Computed properties of InGaSb2 (R-3m)

This crystal was modelled from InGaP2 (R-3m; itself made from InP by substitution) by replacing P by Sb.

How was it computed?
The geometry is from PBE (VASP, 450 eV cutoff) under symmetry constraints. Values from the machine-learned potential PET-MAD-S 1.6 follow a separate relaxation.

Computing times, on virtual CPUs of a shared server
Method | k-points | One run
PBE (VASP) | 11×11×11 | 3 min on 1 CPU
r2SCAN (VASP) | 11×11×11 | 6.6 min on 2 CPUs
PET-MAD-S 1.6 | n/a | under 1 s on 1 CPU
One run is the wall time to compute the 4-atom cell from scratch, at fixed geometry with those k-points, plus any analysis of its bands, orbitals and charges, which differs between methods.

A machine-learned potential finds that this structure, once disturbed, distorts and gains at least 26 meV per atom. The density of states is a broadened average over interpolated bands, and can be 20% or more from the value at the Fermi level itself. The Fermi velocity is from interpolated bands, which at times puts it 10 to 20% too low.

Where are the atoms?
{"space_group": "R-3m (No. 166, hexagonal axes)", "abc_angstrom": [4.189, 4.189, 21.052], "angles": [90, 90, 120], "sites": [["Sb", "6c", 0, 0, 0.2426], ["Ga", "3b", 0, 0, 0.5], ["In", "3a", 0, 0, 0]]}

What is known of its stability?
At 0 K, local-orbital PBE in the program SIESTA finds no imaginary vibration at the zone centre. In PBE it is unstable against its elements.

What does the calculation predict?
Property | PBE | PET-MAD-S 1.6
Formation energy (eV/atom) | 0.037 | 0.019
Volume per atom (Å³) | 26.67 | 25.78
Bulk modulus (GPa) | n/a | 53
Density of states at E_F (states/eV per atom) | 0.61 | n/a
Shear modulus (GPa) | n/a | 23
Debye temperature from elasticity (K) | n/a | 206
Highest phonon at Γ (cm⁻¹) | n/a | 117
Mean Fermi velocity (10⁵ m/s) | 8.7 | n/a

It has no band gap in PBE.